Relaxed structures: SnSi2

One point defect at a time was put into SnSi2: Si vacancy (site 3 of 8); Sn vacancy (site 1 of 4). The perfect cell has 24 atoms. Its lattice was held, and the atoms relaxed.

SnSi2 (Pm), relaxed in r2SCAN (our DFT code):
{"group": "Pm", "cell": {"a": 7.135, "b": 4.114, "c": 10.05, "beta": 90.24}, "sites": [["Si", "1a", 0.3405, 0, 0.837], ["Si", "1a", 0.3567, 0, 0.0716], ["Si", "1a", 0.6663, 0, 0.4079], ["Si", "1a", 0.6671, 0, 0.167], ["Si", "1a", 0.9761, 0, 0.5033], ["Si", "1b", 0.52, 0.5, 0.4862], ["Si", "1b", 0.8138, 0.5, 0.0883], ["Si", "1b", 0.8259, 0.5, 0.8562], ["Sn", "1a", 0.9937, 0, 0.764], ["Sn", "1b", 0.1646, 0.5, 0.4252], ["Sn", "1b", 0.1686, 0.5, 0.1498], ["Sn", "1b", 0.5066, 0.5, 0.7435]]}

SnSi2 (Pm), relaxed in optB88-vdW (CP2K):
{"group": "Pm", "cell": {"a": 7.202, "b": 4.154, "c": 10.136, "beta": 90.21}, "sites": [["Si", "1a", 0.341, 0, 0.8371], ["Si", "1a", 0.3576, 0, 0.0711], ["Si", "1a", 0.6665, 0, 0.4075], ["Si", "1a", 0.6671, 0, 0.1668], ["Si", "1a", 0.9754, 0, 0.5035], ["Si", "1b", 0.5204, 0.5, 0.4858], ["Si", "1b", 0.8133, 0.5, 0.0882], ["Si", "1b", 0.8252, 0.5, 0.8569], ["Sn", "1a", 0.9933, 0, 0.7654], ["Sn", "1b", 0.1639, 0.5, 0.4247], ["Sn", "1b", 0.1692, 0.5, 0.1495], ["Sn", "1b", 0.5069, 0.5, 0.7438]]}

A neutral Si vacancy (site 3 of 8) in SnSi2 (Pm), 24-atom cell, relaxed in r2SCAN (our DFT code):
23
Lattice="-7.1349 4.1143 0.0147 7.1349 4.1143 -0.0147 0.0208 -4.1143 -10.0495" pbc="T T T"
Si 1.132 -2.16 -8.53
Si 1.132 2.16 -8.53
Si -2.409 0 -8.427
Si 4.658 0 -8.418
Sn 0.065 0 -7.684
Sn -3.676 2.03 -7.498
Sn 3.459 2.085 -7.513
Sn -0.143 4.114 -7.305
Si 0.16 0 -5.072
Si 3.429 2.046 -4.911
Si -3.706 2.068 -4.896
Sn 6.043 1.861 -4.503
Sn -1.092 2.254 -4.489
Si 2.362 0 -4.103
Si 2.706 4.114 -3.949
Si -4.754 4.114 -1.658
Sn -1.163 2.1 -1.638
Si 2.454 4.114 -1.571
Sn -1.163 6.129 -1.638
Si 1.321 2.032 -0.843
Si 1.321 6.196 -0.843
Si -2.525 4.114 -0.746
Si 4.703 4.114 -0.747

A neutral Si vacancy (site 3 of 8) in SnSi2 (Pm), 24-atom cell, relaxed in PBEsol (our DFT code):
23
Lattice="-7.1067 4.1045 0.0132 7.1067 4.1045 -0.0132 0.0187 -4.1045 -10.0147" pbc="T T T"
Si 1.129 -2.147 -8.503
Si 1.129 2.147 -8.503
Si -2.408 0 -8.391
Si 4.633 0 -8.434
Sn 0.065 0 -7.595
Sn -3.658 2.039 -7.415
Sn 3.449 2.065 -7.428
Sn -0.141 4.104 -7.275
Si 0.146 0 -4.982
Si -3.636 2.049 -4.807
Si 3.471 2.055 -4.82
Sn 6.128 1.73 -4.524
Sn -0.978 2.375 -4.511
Si 2.383 0 -4.104
Si 2.438 4.104 -4.022
Sn -1.164 2.099 -1.658
Si -4.74 4.104 -1.666
Sn -1.164 6.11 -1.658
Si 2.397 4.104 -1.618
Si 1.316 2.031 -0.845
Si 4.648 4.104 -0.8
Si 1.316 6.178 -0.845
Si -2.525 4.104 -0.736

A neutral Si vacancy (site 3 of 8) in SnSi2 (Pm), 24-atom cell, relaxed in optB88-vdW (CP2K):
23
Lattice="-7.2024 4.1544 0.0132 7.2024 4.1544 -0.0132 0.0187 -4.1544 -10.1358" pbc="T T T"
Si 1.164 -2.162 -8.622
Si 1.164 2.162 -8.622
Si -2.436 0 -8.49
Si 4.698 0 -8.501
Sn 0.066 0 -7.747
Sn -3.709 2.054 -7.553
Sn 3.494 2.101 -7.566
Sn -0.121 4.154 -7.445
Si 0.166 0 -5.098
Si -3.736 2.087 -4.916
Si 3.467 2.068 -4.929
Sn 6.123 1.848 -4.525
Sn -1.079 2.307 -4.512
Si 2.387 0 -4.133
Si 2.638 4.154 -4.005
Si -4.795 4.154 -1.67
Sn -1.184 2.117 -1.637
Si 2.464 4.154 -1.601
Sn -1.184 6.192 -1.637
Si 1.337 2.054 -0.858
Si 1.337 6.255 -0.858
Si 4.721 4.154 -0.755
Si -2.558 4.154 -0.734

A neutral Sn vacancy (site 1 of 4) in SnSi2 (Pm), 24-atom cell, relaxed in r2SCAN (our DFT code):
23
Lattice="-7.1349 4.1143 0.0147 7.1349 4.1143 -0.0147 0.0208 -4.1143 -10.0495" pbc="T T T"
Si 1.32 2.304 -8.603
Si 4.817 0.028 -8.429
Si -2.397 0.207 -8.432
Sn -4.034 2.205 -7.844
Sn 0.139 0.169 -7.692
Si -0.111 3.806 -7.553
Sn 3.652 2.183 -7.51
Si 0.164 4.127 -5.199
Si 0.198 0.115 -5.068
Si -3.787 2.154 -5.047
Si 3.464 2.154 -4.922
Sn 6.014 2.116 -4.364
Sn -1.224 2.13 -4.286
Si 2.381 4.199 -4.153
Si 2.405 0.106 -4.124
Si -4.645 4.241 -1.655
Si 2.485 4.226 -1.645
Sn -1.105 6.245 -1.56
Sn -0.96 2.164 -1.423
Si 1.413 6.311 -0.899
Si 4.751 4.233 -0.761
Si -2.423 4.179 -0.732
Si 1.572 2.171 -0.632

A neutral Sn vacancy (site 1 of 4) in SnSi2 (Pm), 24-atom cell, relaxed in PBEsol (our DFT code):
23
Lattice="-7.1067 4.1045 0.0132 7.1067 4.1045 -0.0132 0.0187 -4.1045 -10.0147" pbc="T T T"
Si 1.316 2.291 -8.566
Si 4.78 0.023 -8.387
Si -2.371 0.23 -8.39
Sn -4.083 2.202 -7.83
Sn 0.195 0.087 -7.714
Sn 3.645 2.194 -7.478
Si -0.106 3.82 -7.531
Si 0.173 4.132 -5.179
Si 0.211 0.113 -5.08
Si -3.78 2.149 -5.038
Si 3.448 2.151 -4.895
Sn -1.221 2.122 -4.304
Sn 5.993 2.123 -4.343
Si 2.396 0.107 -4.105
Si 2.375 4.19 -4.125
Si -4.638 4.237 -1.645
Si 2.465 4.216 -1.628
Sn -1.107 6.226 -1.544
Sn -0.949 2.158 -1.426
Si 1.408 6.299 -0.895
Si 4.724 4.226 -0.753
Si -2.424 4.162 -0.724
Si 1.563 2.168 -0.592

A neutral Sn vacancy (site 1 of 4) in SnSi2 (Pm), 24-atom cell, relaxed in optB88-vdW (CP2K):
23
Lattice="-7.2024 4.1544 0.0132 7.2024 4.1544 -0.0132 0.0187 -4.1544 -10.1358" pbc="T T T"
Si 1.304 2.315 -8.66
Si 4.879 0.043 -8.49
Si -2.406 0.184 -8.509
Sn -4.029 2.212 -7.86
Sn 0.189 0.068 -7.815
Si -0.055 3.961 -7.663
Sn 3.665 2.206 -7.575
Si 0.182 4.191 -5.266
Si 0.222 0.093 -5.141
Si -3.807 2.173 -5.058
Si 3.492 2.176 -4.953
Sn -1.201 2.147 -4.37
Sn 6.073 2.14 -4.384
Si 2.404 4.241 -4.175
Si 2.425 0.108 -4.146
Si -4.717 4.286 -1.658
Si 2.484 4.27 -1.641
Sn -1.135 6.305 -1.56
Sn -1.01 2.183 -1.467
Si 1.413 6.379 -0.886
Si 4.77 4.275 -0.755
Si -2.478 4.218 -0.738
Si 1.536 2.197 -0.639
